Relaxed structures: C

Films of C with (0001) faces were cut to different thicknesses. Hydrogen caps every broken bond. The in-plane lattice was held at the bulk's, and all atoms relaxed.

C (P63/mmc), relaxed in PW91 (GPAW):
{"group": "P6_3/mmc", "cell": {"a": 2.517, "c": 8.303}, "sites": [["C", "4e", 0, 0, 0.093], ["C", "4f", "1/3", "2/3", 0.1555]]}

The (0001) surface of C (P63/mmc), 4.1 Å film, hydrogen-capped, relaxed in r2SCAN (VASP):
6
Lattice="2.512 0 0 -1.256 2.1754 0 0 0 17.8131" pbc="T T F"
H 0 1.45 6.537
C 0 1.45 7.641
C 0 0 8.129
C 0 0 9.684
C 1.256 0.725 10.172
H 1.256 0.725 11.276

The (0001) surface of C (P63/mmc), 4.1 Å film, hydrogen-capped, relaxed in PBEsol (Quantum ESPRESSO):
6
Lattice="2.5054 0 0 -1.2527 2.1697 0 0 0 17.8131" pbc="T T F"
H 0 1.446 6.528
C 0 1.446 7.645
C 0 0 8.13
C 0 0 9.683
C 1.253 0.723 10.168
H 1.253 0.723 11.285

The (0001) surface of C (P63/mmc), 4.1 Å film, hydrogen-capped, relaxed in PW91 (GPAW):
6
Lattice="2.5174 0 0 -1.2587 2.1801 0 0 0 17.8131" pbc="T T F"
H 0 1.453 6.531
C 0 1.453 7.639
C 0 0 8.127
C 0 0 9.686
C 1.259 0.727 10.174
H 1.259 0.727 11.282

The (0001) surface of C (P63/mmc), 8.3 Å film, hydrogen-capped, relaxed in PW91 (GPAW):
10
Lattice="2.5174 0 0 -1.2587 2.1801 0 0 0 21.9486" pbc="T T F"
H 0 1.453 6.521
C 0 1.453 7.63
C 0 0 8.118
C 0 0 9.671
C 1.259 0.727 10.189
C 1.259 0.727 11.76
C 0 0 12.278
C 0 0 13.83
C 0 1.453 14.319
H 0 1.453 15.427

The (0001) surface of C (P63/mmc), 12.4 Å film, hydrogen-capped, relaxed in r2SCAN (VASP):
14
Lattice="2.512 0 0 -1.256 2.1754 0 0 0 26.084" pbc="T T F"
H 0 1.45 6.527
C 0 1.45 7.632
C 0 0 8.12
C 0 0 9.668
C 1.256 0.725 10.186
C 1.256 0.725 11.753
C 0 0 12.272
C 0 0 13.812
C 0 1.45 14.331
C 0 1.45 15.898
C 0 0 16.416
C 0 0 17.964
C 1.256 0.725 18.452
H 1.256 0.725 19.557

The (0001) surface of C (P63/mmc), 12.4 Å film, hydrogen-capped, relaxed in PBEsol (Quantum ESPRESSO):
14
Lattice="2.5054 0 0 -1.2527 2.1697 0 0 0 26.084" pbc="T T F"
H 0 1.446 6.528
C 0 1.446 7.646
C 0 0 8.132
C 0 0 9.677
C 1.253 0.723 10.194
C 1.253 0.723 11.756
C 0 0 12.273
C 0 0 13.811
C 0 1.446 14.328
C 0 1.446 15.891
C 0 0 16.407
C 0 0 17.952
C 1.253 0.723 18.438
H 1.253 0.723 19.556

The (0001) surface of C (P63/mmc), 12.4 Å film, hydrogen-capped, relaxed in PW91 (GPAW):
14
Lattice="2.5174 0 0 -1.2587 2.1801 0 0 0 26.084" pbc="T T F"
H 0 1.453 6.514
C 0 1.453 7.622
C 0 0 8.111
C 0 0 9.663
C 1.259 0.727 10.181
C 1.259 0.727 11.751
C 0 0 12.27
C 0 0 13.814
C 0 1.453 14.333
C 0 1.453 15.903
C 0 0 16.421
C 0 0 17.973
C 1.259 0.727 18.462
H 1.259 0.727 19.57

The (0001) surface of C (P63/mmc), 16.5 Å film, hydrogen-capped, relaxed in r2SCAN (VASP):
18
Lattice="2.512 0 0 -1.256 2.1754 0 0 0 30.2195" pbc="T T F"
H 0 1.45 6.523
C 0 1.45 7.628
C 0 0 8.116
C 0 0 9.665
C 1.256 0.725 10.182
C 1.256 0.725 11.749
C 0 0 12.267
C 0 0 13.808
C 0 1.45 14.327
C 0 1.45 15.893
C 0 0 16.412
C 0 0 17.952
C 1.256 0.725 18.471
C 1.256 0.725 20.038
C 0 0 20.555
C 0 0 22.103
C 0 1.45 22.592
H 0 1.45 23.696

The (0001) surface of C (P63/mmc), 16.5 Å film, hydrogen-capped, relaxed in PBEsol (Quantum ESPRESSO):
18
Lattice="2.5054 0 0 -1.2527 2.1697 0 0 0 30.2195" pbc="T T F"
H 0 1.446 6.529
C 0 1.446 7.647
C 0 0 8.133
C 0 0 9.678
C 1.253 0.723 10.194
C 1.253 0.723 11.757
C 0 0 12.274
C 0 0 13.811
C 0 1.446 14.329
C 0 1.446 15.891
C 0 0 16.408
C 0 0 17.945
C 1.253 0.723 18.463
C 1.253 0.723 20.025
C 0 0 20.541
C 0 0 22.087
C 0 1.446 22.573
H 0 1.446 23.69

The (0001) surface of C (P63/mmc), 16.5 Å film, hydrogen-capped, relaxed in PW91 (GPAW):
18
Lattice="2.5174 0 0 -1.2587 2.1801 0 0 0 30.2195" pbc="T T F"
H 0 1.453 6.503
C 0 1.453 7.611
C 0 0 8.1
C 0 0 9.652
C 1.259 0.727 10.171
C 1.259 0.727 11.741
C 0 0 12.261
C 0 0 13.805
C 0 1.453 14.325
C 0 1.453 15.895
C 0 0 16.414
C 0 0 17.959
C 1.259 0.727 18.478
C 1.259 0.727 20.049
C 0 0 20.567
C 0 0 22.12
C 0 1.453 22.608
H 0 1.453 23.717
